Relaxed structures: Pb3O4

In Pb3O4, one Pb atom in 12 (6-fold site) was replaced by Zr, Pd or Hf. All runs used one cell of 28 atoms, in which the atoms and the lattice relaxed.

Zr substituting for Pb (6-fold site) in Pb3O4 (P42/mbc), 1 in 12, relaxed in HSE06:
{"group": "C222", "cell": {"a": 12.635, "b": 12.659, "c": 6.567}, "sites": [["O", "4e", 0.1678, 0, 0], ["O", "4f", 0.1657, 0, 0.5], ["O", "4g", 0, 0.3305, 0], ["O", "4h", 0, 0.3308, 0.5], ["O", "8l", 0.014, 0.1108, 0.2587], ["O", "8l", 0.1135, 0.4837, 0.7498], ["Pb", "2a", 0, 0, 0], ["Pb", "2b", 0, 0.5, 0], ["Pb", "2c", 0, 0.5, 0.5], ["Pb", "8l", 0.093, 0.2584, 0.7496], ["Pb", "8l", 0.2396, 0.0929, 0.2536], ["Zr", "2d", 0, 0, 0.5]]}

Zr substituting for Pb (6-fold site) in Pb3O4 (P42/mbc), 1 in 12, relaxed in PBEsol:
{"group": "C222", "cell": {"a": 12.488, "b": 12.519, "c": 6.608}, "sites": [["O", "4e", 0.1704, 0, 0], ["O", "4f", 0.167, 0, 0.5], ["O", "4g", 0, 0.3279, 0], ["O", "4h", 0, 0.3283, 0.5], ["O", "8l", 0.0182, 0.1122, 0.2608], ["O", "8l", 0.116, 0.4787, 0.7499], ["Pb", "2a", 0, 0, 0], ["Pb", "2b", 0, 0.5, 0], ["Pb", "2c", 0, 0.5, 0.5], ["Pb", "8l", 0.0961, 0.258, 0.7495], ["Pb", "8l", 0.2395, 0.096, 0.2545], ["Zr", "2d", 0, 0, 0.5]]}

Zr substituting for Pb (6-fold site) in Pb3O4 (P42/mbc), 1 in 12, relaxed in r2SCAN:
{"group": "C222", "cell": {"a": 12.584, "b": 12.608, "c": 6.58}, "sites": [["O", "4e", 0.1694, 0, 0], ["O", "4f", 0.1667, 0, 0.5], ["O", "4g", 0, 0.329, 0], ["O", "4h", 0, 0.3292, 0.5], ["O", "8l", 0.0164, 0.112, 0.2595], ["O", "8l", 0.1151, 0.4808, 0.7499], ["Pb", "2a", 0, 0, 0], ["Pb", "2b", 0, 0.5, 0], ["Pb", "2c", 0, 0.5, 0.5], ["Pb", "8l", 0.0951, 0.2577, 0.7497], ["Pb", "8l", 0.2403, 0.0949, 0.254], ["Zr", "2d", 0, 0, 0.5]]}

Zr substituting for Pb (6-fold site) in Pb3O4 (P42/mbc), 1 in 12, relaxed in r2SCAN+rVV10:
{"group": "C222", "cell": {"a": 12.464, "b": 12.49, "c": 6.547}, "sites": [["O", "4e", 0.1705, 0, 0], ["O", "4f", 0.1678, 0, 0.5], ["O", "4g", 0, 0.328, 0], ["O", "4h", 0, 0.3283, 0.5], ["O", "8l", 0.018, 0.113, 0.2595], ["O", "8l", 0.1161, 0.4792, 0.7499], ["Pb", "2a", 0, 0, 0], ["Pb", "2b", 0, 0.5, 0], ["Pb", "2c", 0, 0.5, 0.5], ["Pb", "8l", 0.0973, 0.2573, 0.7497], ["Pb", "8l", 0.2408, 0.097, 0.2539], ["Zr", "2d", 0, 0, 0.5]]}

Zr substituting for Pb (6-fold site) in Pb3O4 (P42/mbc), 1 in 12, relaxed in HISS:
{"group": "C222", "cell": {"a": 12.55, "b": 12.568, "c": 6.501}, "sites": [["O", "4e", 0.1675, 0, 0], ["O", "4f", 0.1664, 0, 0.5], ["O", "4g", 0, 0.3309, 0], ["O", "4h", 0, 0.3312, 0.5], ["O", "8l", 0.0132, 0.1111, 0.2572], ["O", "8l", 0.1131, 0.4851, 0.7499], ["Pb", "2a", 0, 0, 0], ["Pb", "2b", 0, 0.5, 0], ["Pb", "2c", 0, 0.5, 0.5], ["Pb", "8l", 0.0936, 0.2584, 0.7498], ["Pb", "8l", 0.24, 0.0935, 0.2529], ["Zr", "2d", 0, 0, 0.5]]}

Pd substituting for Pb (6-fold site) in Pb3O4 (P42/mbc), 1 in 12, relaxed in HSE06:
{"group": "C222", "cell": {"a": 12.514, "b": 12.553, "c": 6.495}, "sites": [["O", "4e", 0.171, 0.5, 0], ["O", "4f", 0.1732, 0.5, 0.5], ["O", "4g", 0, 0.1589, 0], ["O", "4h", 0, 0.1696, 0.5], ["O", "8l", 0.0168, 0.385, 0.7511], ["O", "8l", 0.1066, 0.0111, 0.2314], ["Pb", "2b", 0, 0.5, 0], ["Pb", "2c", 0, 0.5, 0.5], ["Pb", "2d", 0, 0, 0.5], ["Pb", "8l", 0.0947, 0.236, 0.2439], ["Pb", "8l", 0.2435, 0.4037, 0.7547], ["Pd", "2a", 0, 0, 0]]}

Pd substituting for Pb (6-fold site) in Pb3O4 (P42/mbc), 1 in 12, relaxed in PBEsol:
{"group": "C222", "cell": {"a": 12.343, "b": 12.436, "c": 6.55}, "sites": [["O", "4e", 0.1737, 0.5, 0], ["O", "4f", 0.1764, 0.5, 0.5], ["O", "4g", 0, 0.1605, 0], ["O", "4h", 0, 0.1726, 0.5], ["O", "8l", 0.0217, 0.3827, 0.7512], ["O", "8l", 0.1083, 0.0142, 0.2289], ["Pb", "2b", 0, 0.5, 0], ["Pb", "2c", 0, 0.5, 0.5], ["Pb", "2d", 0, 0, 0.5], ["Pb", "8l", 0.0976, 0.2362, 0.2436], ["Pb", "8l", 0.2435, 0.3999, 0.7548], ["Pd", "2a", 0, 0, 0]]}

Pd substituting for Pb (6-fold site) in Pb3O4 (P42/mbc), 1 in 12, relaxed in r2SCAN:
{"group": "C222", "cell": {"a": 12.454, "b": 12.517, "c": 6.517}, "sites": [["O", "4e", 0.1725, 0.5, 0], ["O", "4f", 0.175, 0.5, 0.5], ["O", "4g", 0, 0.1605, 0], ["O", "4h", 0, 0.1713, 0.5], ["O", "8l", 0.0195, 0.3834, 0.7511], ["O", "8l", 0.1082, 0.0132, 0.2309], ["Pb", "2b", 0, 0.5, 0], ["Pb", "2c", 0, 0.5, 0.5], ["Pb", "2d", 0, 0, 0.5], ["Pb", "8l", 0.0966, 0.2368, 0.2441], ["Pb", "8l", 0.244, 0.4014, 0.7548], ["Pd", "2a", 0, 0, 0]]}

Pd substituting for Pb (6-fold site) in Pb3O4 (P42/mbc), 1 in 12, relaxed in r2SCAN+rVV10:
{"group": "C222", "cell": {"a": 12.337, "b": 12.41, "c": 6.484}, "sites": [["O", "4e", 0.1734, 0.5, 0], ["O", "4f", 0.176, 0.5, 0.5], ["O", "4g", 0, 0.1614, 0], ["O", "4h", 0, 0.1723, 0.5], ["O", "8l", 0.0209, 0.3824, 0.7511], ["O", "8l", 0.1091, 0.0141, 0.2307], ["Pb", "2b", 0, 0.5, 0], ["Pb", "2c", 0, 0.5, 0.5], ["Pb", "2d", 0, 0, 0.5], ["Pb", "8l", 0.0985, 0.2373, 0.2441], ["Pb", "8l", 0.2445, 0.3993, 0.7548], ["Pd", "2a", 0, 0, 0]]}

Pd substituting for Pb (6-fold site) in Pb3O4 (P42/mbc), 1 in 12, relaxed in HISS:
{"group": "C222", "cell": {"a": 12.436, "b": 12.466, "c": 6.419}, "sites": [["O", "4e", 0.1705, 0.5, 0], ["O", "4f", 0.1726, 0.5, 0.5], ["O", "4g", 0, 0.1588, 0], ["O", "4h", 0, 0.1691, 0.5], ["O", "8l", 0.0153, 0.3853, 0.751], ["O", "8l", 0.1065, 0.0102, 0.2321], ["Pb", "2b", 0, 0.5, 0], ["Pb", "2c", 0, 0.5, 0.5], ["Pb", "2d", 0, 0, 0.5], ["Pb", "8l", 0.0953, 0.2364, 0.2441], ["Pb", "8l", 0.2439, 0.4033, 0.7547], ["Pd", "2a", 0, 0, 0]]}

Hf substituting for Pb (6-fold site) in Pb3O4 (P42/mbc), 1 in 12, relaxed in HSE06:
{"group": "C222", "cell": {"a": 12.632, "b": 12.654, "c": 6.56}, "sites": [["Hf", "2d", 0, 0, 0.5], ["O", "4e", 0.1677, 0, 0], ["O", "4f", 0.1651, 0, 0.5], ["O", "4g", 0, 0.3303, 0], ["O", "4h", 0, 0.3307, 0.5], ["O", "8l", 0.0138, 0.1105, 0.2599], ["O", "8l", 0.1136, 0.4837, 0.7498], ["Pb", "2a", 0, 0, 0], ["Pb", "2b", 0, 0.5, 0], ["Pb", "2c", 0, 0.5, 0.5], ["Pb", "8l", 0.0932, 0.2582, 0.7493], ["Pb", "8l", 0.2394, 0.093, 0.2539]]}

Hf substituting for Pb (6-fold site) in Pb3O4 (P42/mbc), 1 in 12, relaxed in PBEsol:
{"group": "C222", "cell": {"a": 12.484, "b": 12.513, "c": 6.598}, "sites": [["Hf", "2d", 0, 0, 0.5], ["O", "4e", 0.1704, 0, 0], ["O", "4f", 0.1662, 0, 0.5], ["O", "4g", 0, 0.3277, 0], ["O", "4h", 0, 0.3282, 0.5], ["O", "8l", 0.0177, 0.1118, 0.2624], ["O", "8l", 0.1161, 0.4787, 0.7498], ["Pb", "2a", 0, 0, 0], ["Pb", "2b", 0, 0.5, 0], ["Pb", "2c", 0, 0.5, 0.5], ["Pb", "8l", 0.0963, 0.2578, 0.7492], ["Pb", "8l", 0.2394, 0.096, 0.2549]]}

Hf substituting for Pb (6-fold site) in Pb3O4 (P42/mbc), 1 in 12, relaxed in r2SCAN:
{"group": "C222", "cell": {"a": 12.576, "b": 12.6, "c": 6.568}, "sites": [["Hf", "2d", 0, 0, 0.5], ["O", "4e", 0.1694, 0, 0], ["O", "4f", 0.1657, 0, 0.5], ["O", "4g", 0, 0.3287, 0], ["O", "4h", 0, 0.3292, 0.5], ["O", "8l", 0.0159, 0.1114, 0.2615], ["O", "8l", 0.1153, 0.4808, 0.7498], ["Pb", "2a", 0, 0, 0], ["Pb", "2b", 0, 0.5, 0], ["Pb", "2c", 0, 0.5, 0.5], ["Pb", "8l", 0.0953, 0.2574, 0.7493], ["Pb", "8l", 0.24, 0.095, 0.2545]]}

Hf substituting for Pb (6-fold site) in Pb3O4 (P42/mbc), 1 in 12, relaxed in r2SCAN+rVV10:
{"group": "C222", "cell": {"a": 12.458, "b": 12.482, "c": 6.535}, "sites": [["Hf", "2d", 0, 0, 0.5], ["O", "4e", 0.1704, 0, 0], ["O", "4f", 0.1667, 0, 0.5], ["O", "4g", 0, 0.3277, 0], ["O", "4h", 0, 0.3282, 0.5], ["O", "8l", 0.0175, 0.1124, 0.2614], ["O", "8l", 0.1164, 0.4793, 0.7498], ["Pb", "2a", 0, 0, 0], ["Pb", "2b", 0, 0.5, 0], ["Pb", "2c", 0, 0.5, 0.5], ["Pb", "8l", 0.0975, 0.257, 0.7493], ["Pb", "8l", 0.2404, 0.0971, 0.2545]]}

Hf substituting for Pb (6-fold site) in Pb3O4 (P42/mbc), 1 in 12, relaxed in HISS:
{"group": "C222", "cell": {"a": 12.545, "b": 12.563, "c": 6.494}, "sites": [["Hf", "2d", 0, 0, 0.5], ["O", "4e", 0.1674, 0, 0], ["O", "4f", 0.1658, 0, 0.5], ["O", "4g", 0, 0.3307, 0], ["O", "4h", 0, 0.3311, 0.5], ["O", "8l", 0.013, 0.1108, 0.2584], ["O", "8l", 0.1132, 0.4851, 0.7499], ["Pb", "2a", 0, 0, 0], ["Pb", "2b", 0, 0.5, 0], ["Pb", "2c", 0, 0.5, 0.5], ["Pb", "8l", 0.0938, 0.2583, 0.7495], ["Pb", "8l", 0.2398, 0.0936, 0.2533]]}
